Computed properties of AgH2AlCO5 (Imma)

This crystal was modelled from NaH2AlCO5 (Imma) by replacing Na by Ag.

We optimised the atoms and lattice with plane-wave LDA in VASP, keeping the symmetry. We then ran the hybrid HSE06@PBE (GPAW) on the result. For comparison we relaxed it with the machine-learned potential MACE-MPA-0.

Computing times, on virtual CPUs of a shared server
Method | k-points | One run
LDA (VASP) | 5×5×5 | not given
r2SCAN+D3(BJ) (GPAW) | 5×5×5 | 51 min on 8 CPUs
HSE06@PBE (GPAW) | 3×3×3 | 13 min on 4 CPUs
MACE-MPA-0 | n/a | 1.1 s on 1 CPU
One run is the wall time to compute the 20-atom cell from scratch, at fixed geometry with those k-points, plus any analysis of its bands, orbitals and charges, which differs between methods.

The formation energy's elemental references include diamond-cubic C.

The crystal is orthorhombic (Imma). Its primitive cell in extended XYZ format, in Å:
20
Lattice="-2.8332 3.322 5.0235 2.8332 -3.322 5.0235 2.8332 3.322 -5.0235" pbc="T T T"
H 2.833 2.914 -2.213
H 2.833 -0.408 2.213
H 0 0.408 7.237
H 0 3.73 2.81
C 0 1.661 5.057
C 2.833 1.661 -0.034
O 0 1.661 6.322
O 2.833 1.661 -1.299
O 1.116 1.661 4.397
O 1.717 1.661 0.627
O 3.95 1.661 0.627
O -1.116 1.661 4.397
O 0 0.446 2.258
O 2.833 0.446 2.766
O 2.833 2.876 2.766
O 0 2.876 2.258
Ag 0 3.322 0
Ag 0 0 0
Al 1.417 1.661 2.512
Al -1.417 1.661 2.512

Property | Method and value
Band gap (eV) | LDA gives 2.42, HSE06@PBE gives 4.43
Formation energy (eV/atom) | LDA gives −1.810, MACE-MPA-0 gives −1.658
Volume per atom (Å³) | LDA gives 9.46, MACE-MPA-0 gives 10.65
Bulk modulus (GPa) | MACE-MPA-0 gives 56
Harmonic-mean electron mass (m_e) | LDA gives 0.562

In LDA the gap is indirect; the valence edge is mainly Ag d and O p; the conduction edge is mainly Ag s and O s.

At 0 K, MACE-MPA-0 finds it unstable, with imaginary vibration at the zone centre (down to 34i cm⁻¹).